Relaxed structures: Ti2GeSi3

A uniaxial stress strained Ti2GeSi3 along [001]. Positive strain is tensile. Indices refer to the conventional cell of the ordered crystal (C222). The atoms and the rest of the lattice relaxed, so that the only stress is the imposed one.

Ti2GeSi3 (C222), relaxed in r2SCAN (VASP):
{"group": "C222", "cell": {"a": 4.842, "b": 8.337, "c": 8.59}, "sites": [["Ge", "4g", 0, 0.1628, 0], ["Si", "4h", 0, 0.336, 0.5], ["Si", "8l", 0.243, 0.4134, 0.2543], ["Ti", "2b", 0, 0.5, 0], ["Ti", "2d", 0, 0, 0.5], ["Ti", "4k", 0.25, 0.25, 0.7469]]}

Ti2GeSi3 (C222), -0.75% uniaxial strain along [001], relaxed in r2SCAN (VASP):
{"group": "C222", "cell": {"a": 4.853, "b": 8.343, "c": 8.526}, "sites": [["Ge", "4g", 0, 0.1631, 0], ["Si", "4h", 0, 0.3355, 0.5], ["Si", "8l", 0.2429, 0.4139, 0.2543], ["Ti", "2b", 0, 0.5, 0], ["Ti", "2d", 0, 0, 0.5], ["Ti", "4k", 0.25, 0.25, 0.7469]]}

Ti2GeSi3 (C222), -0.75% uniaxial strain along [001], relaxed in PBE (VASP):
{"group": "C222", "cell": {"a": 4.879, "b": 8.375, "c": 8.569}, "sites": [["Ge", "4g", 0, 0.1638, 0], ["Si", "4h", 0, 0.3346, 0.5], ["Si", "8l", 0.2429, 0.4148, 0.2544], ["Ti", "2b", 0, 0.5, 0], ["Ti", "2d", 0, 0, 0.5], ["Ti", "4k", 0.25, 0.25, 0.7465]]}

Ti2GeSi3 (C222), +0.75% uniaxial strain along [001], relaxed in r2SCAN (VASP):
{"group": "C222", "cell": {"a": 4.833, "b": 8.333, "c": 8.654}, "sites": [["Ge", "4g", 0, 0.1626, 0], ["Si", "4h", 0, 0.3366, 0.5], ["Si", "8l", 0.2431, 0.4129, 0.2544], ["Ti", "2b", 0, 0.5, 0], ["Ti", "2d", 0, 0, 0.5], ["Ti", "4k", 0.25, 0.25, 0.7468]]}

Ti2GeSi3 (C222), +0.75% uniaxial strain along [001], relaxed in PBE (VASP):
{"group": "C222", "cell": {"a": 4.859, "b": 8.366, "c": 8.699}, "sites": [["Ge", "4g", 0, 0.1633, 0], ["Si", "4h", 0, 0.3356, 0.5], ["Si", "8l", 0.2432, 0.4139, 0.2545], ["Ti", "2b", 0, 0.5, 0], ["Ti", "2d", 0, 0, 0.5], ["Ti", "4k", 0.25, 0.25, 0.7463]]}

Ti2GeSi3 (C222), +1.5% uniaxial strain along [001], relaxed in r2SCAN (VASP):
{"group": "C222", "cell": {"a": 4.824, "b": 8.329, "c": 8.719}, "sites": [["Ge", "4g", 0, 0.1624, 0], ["Si", "4h", 0, 0.337, 0.5], ["Si", "8l", 0.2432, 0.4125, 0.2545], ["Ti", "2b", 0, 0.5, 0], ["Ti", "2d", 0, 0, 0.5], ["Ti", "4k", 0.25, 0.25, 0.7467]]}

Ti2GeSi3 (C222), +1.5% uniaxial strain along [001], relaxed in PBE (VASP):
{"group": "C222", "cell": {"a": 4.85, "b": 8.362, "c": 8.764}, "sites": [["Ge", "4g", 0, 0.1631, 0], ["Si", "4h", 0, 0.336, 0.5], ["Si", "8l", 0.2433, 0.4135, 0.2546], ["Ti", "2b", 0, 0.5, 0], ["Ti", "2d", 0, 0, 0.5], ["Ti", "4k", 0.25, 0.25, 0.7462]]}

Ti2GeSi3 (C222), +1.5% uniaxial strain along [001], other dimensions held, relaxed in r2SCAN (VASP):
{"group": "C222", "cell": {"a": 4.842, "b": 8.336, "c": 8.719}, "sites": [["Ge", "4g", 0, 0.1624, 0], ["Si", "4h", 0, 0.3369, 0.5], ["Si", "8l", 0.2431, 0.4126, 0.2545], ["Ti", "2b", 0, 0.5, 0], ["Ti", "2d", 0, 0, 0.5], ["Ti", "4k", 0.25, 0.25, 0.7467]]}

Ti2GeSi3 (C222), +1.5% uniaxial strain along [001], other dimensions held, relaxed in PBE (VASP):
{"group": "C222", "cell": {"a": 4.869, "b": 8.37, "c": 8.764}, "sites": [["Ge", "4g", 0, 0.1631, 0], ["Si", "4h", 0, 0.3359, 0.5], ["Si", "8l", 0.2431, 0.4136, 0.2546], ["Ti", "2b", 0, 0.5, 0], ["Ti", "2d", 0, 0, 0.5], ["Ti", "4k", 0.25, 0.25, 0.7462]]}
